Relaxed structures: BaPb2

Superlattices of BaPb2 and SrPb2 were built with (10-10) interfaces. Each has n planes of Ba and then n of Sr, and n was varied. Each stands free: its atoms and lattice relaxed, so the two kinds of layer share one in-plane lattice. The two pure crystals are given unstrained, in the same structure.

BaPb2 (P-3m1), relaxed in r2SCAN (VASP):
{"group": "P-3m1", "cell": {"a": 4.925, "c": 5.428}, "sites": [["Ba", "1a", 0, 0, 0], ["Pb", "2d", "1/3", "2/3", 0.3835]]}

BaPb2 (P-3m1), relaxed in PBEsol (GPAW):
{"group": "P-3m1", "cell": {"a": 4.905, "c": 5.252}, "sites": [["Ba", "1a", 0, 0, 0], ["Pb", "2d", "1/3", "2/3", 0.3831]]}

BaPb2 (P-3m1), relaxed in LDA (VASP):
{"group": "P-3m1", "cell": {"a": 4.858, "c": 5.164}, "sites": [["Ba", "1a", 0, 0, 0], ["Pb", "2d", "1/3", "2/3", 0.3806]]}

BaPb2 (P-3m1), relaxed in vdW-DF2 (VASP):
{"group": "P-3m1", "cell": {"a": 5.137, "c": 5.574}, "sites": [["Ba", "1a", 0, 0, 0], ["Pb", "2d", "1/3", "2/3", 0.3791]]}

BaPb2 (P-3m1), relaxed in HSE06 (VASP):
{"group": "P-3m1", "cell": {"a": 4.916, "c": 5.428}, "sites": [["Ba", "1a", 0, 0, 0], ["Pb", "2d", "1/3", "2/3", 0.3851]]}

BaPb2 (P-3m1), relaxed in HSE12s (VASP):
{"group": "P-3m1", "cell": {"a": 4.909, "c": 5.439}, "sites": [["Ba", "1a", 0, 0, 0], ["Pb", "2d", "1/3", "2/3", 0.3858]]}

BaSrPb4 (P2/m), 1 + 1 superlattice, relaxed in PBEsol (GPAW):
{"group": "P2/m", "cell": {"a": 5.223, "b": 4.889, "c": 8.258, "beta": 91.37}, "sites": [["Ba", "1f", 0, 0.5, 0.5], ["Pb", "2m", 0.3889, 0, 0.6726], ["Pb", "2n", 0.3642, 0.5, 0.1606], ["Sr", "1a", 0, 0, 0]]}

BaSrPb4 (P2/m), 1 + 1 superlattice, relaxed in LDA (VASP):
{"group": "P2/m", "cell": {"a": 5.127, "b": 4.838, "c": 8.199, "beta": 91.21}, "sites": [["Ba", "1f", 0, 0.5, 0.5], ["Pb", "2m", 0.3862, 0, 0.6725], ["Pb", "2n", 0.3619, 0.5, 0.1608], ["Sr", "1a", 0, 0, 0]]}

BaSrPb4 (P2/m), 1 + 1 superlattice, relaxed in vdW-DF2 (VASP):
{"group": "P2/m", "cell": {"a": 5.528, "b": 5.111, "c": 8.664, "beta": 91.24}, "sites": [["Ba", "1f", 0, 0.5, 0.5], ["Pb", "2m", 0.3864, 0, 0.6738], ["Pb", "2n", 0.3587, 0.5, 0.1593], ["Sr", "1a", 0, 0, 0]]}

BaSrPb4 (P2/m), 1 + 1 superlattice, relaxed in HSE06 (VASP):
{"group": "P2/m", "cell": {"a": 5.395, "b": 4.88, "c": 8.318, "beta": 90.74}, "sites": [["Ba", "1f", 0, 0.5, 0.5], ["Pb", "2m", 0.3918, 0, 0.6723], ["Pb", "2n", 0.3673, 0.5, 0.1605], ["Sr", "1a", 0, 0, 0]]}

BaSrPb4 (P2/m), 1 + 1 superlattice, relaxed in HSE12s (VASP):
{"group": "P2/m", "cell": {"a": 5.415, "b": 4.873, "c": 8.302, "beta": 90.74}, "sites": [["Ba", "1f", 0, 0.5, 0.5], ["Pb", "2m", 0.3927, 0, 0.6722], ["Pb", "2n", 0.3683, 0.5, 0.1605], ["Sr", "1a", 0, 0, 0]]}

BaSrPb4 (P21/m), 2 + 2 superlattice, relaxed in PBEsol (GPAW):
{"group": "P2_1/m", "cell": {"a": 5.224, "b": 4.903, "c": 16.464, "beta": 91.4}, "sites": [["Ba", "2e", 0.0095, 0.75, 0.1293], ["Pb", "2e", 0.3611, 0.25, 0.7002], ["Pb", "2e", 0.3693, 0.75, 0.4614], ["Pb", "2e", 0.3771, 0.75, 0.9576], ["Pb", "2e", 0.3996, 0.25, 0.2139], ["Sr", "2e", 0.0167, 0.25, 0.3767]]}

BaSrPb4 (P21/m), 2 + 2 superlattice, relaxed in HSE06 (VASP):
{"group": "P2_1/m", "cell": {"a": 5.39, "b": 4.877, "c": 16.65, "beta": 90.57}, "sites": [["Ba", "2e", 0.0084, 0.75, 0.129], ["Pb", "2e", 0.3657, 0.25, 0.701], ["Pb", "2e", 0.373, 0.75, 0.461], ["Pb", "2e", 0.3802, 0.75, 0.9577], ["Pb", "2e", 0.3989, 0.25, 0.2136], ["Sr", "2e", 0.0143, 0.25, 0.3767]]}

BaSrPb4 (P21/m), 2 + 2 superlattice, relaxed in HSE12s (VASP):
{"group": "P2_1/m", "cell": {"a": 5.411, "b": 4.87, "c": 16.62, "beta": 90.56}, "sites": [["Ba", "2e", 0.0084, 0.75, 0.129], ["Pb", "2e", 0.3668, 0.25, 0.7011], ["Pb", "2e", 0.3741, 0.75, 0.4609], ["Pb", "2e", 0.3813, 0.75, 0.9576], ["Pb", "2e", 0.3995, 0.25, 0.2136], ["Sr", "2e", 0.0139, 0.25, 0.3768]]}

SrPb2 (P-3m1), relaxed in r2SCAN (VASP):
{"group": "P-3m1", "cell": {"a": 4.81, "c": 5.255}, "sites": [["Pb", "2d", "1/3", "2/3", 0.3723], ["Sr", "1a", 0, 0, 0]]}

SrPb2 (P-3m1), relaxed in PBEsol (GPAW):
{"group": "P-3m1", "cell": {"a": 4.798, "c": 5.085}, "sites": [["Pb", "2d", "1/3", "2/3", 0.3708], ["Sr", "1a", 0, 0, 0]]}

SrPb2 (P-3m1), relaxed in LDA (VASP):
{"group": "P-3m1", "cell": {"a": 4.755, "c": 4.994}, "sites": [["Pb", "2d", "1/3", "2/3", 0.368], ["Sr", "1a", 0, 0, 0]]}

SrPb2 (P-3m1), relaxed in vdW-DF2 (VASP):
{"group": "P-3m1", "cell": {"a": 5.018, "c": 5.38}, "sites": [["Pb", "2d", "1/3", "2/3", 0.3662], ["Sr", "1a", 0, 0, 0]]}

SrPb2 (P-3m1), relaxed in HSE06 (VASP):
{"group": "P-3m1", "cell": {"a": 4.814, "c": 5.251}, "sites": [["Pb", "2d", "1/3", "2/3", 0.3746], ["Sr", "1a", 0, 0, 0]]}

SrPb2 (P-3m1), relaxed in HSE12s (VASP):
{"group": "P-3m1", "cell": {"a": 4.806, "c": 5.27}, "sites": [["Pb", "2d", "1/3", "2/3", 0.3757], ["Sr", "1a", 0, 0, 0]]}
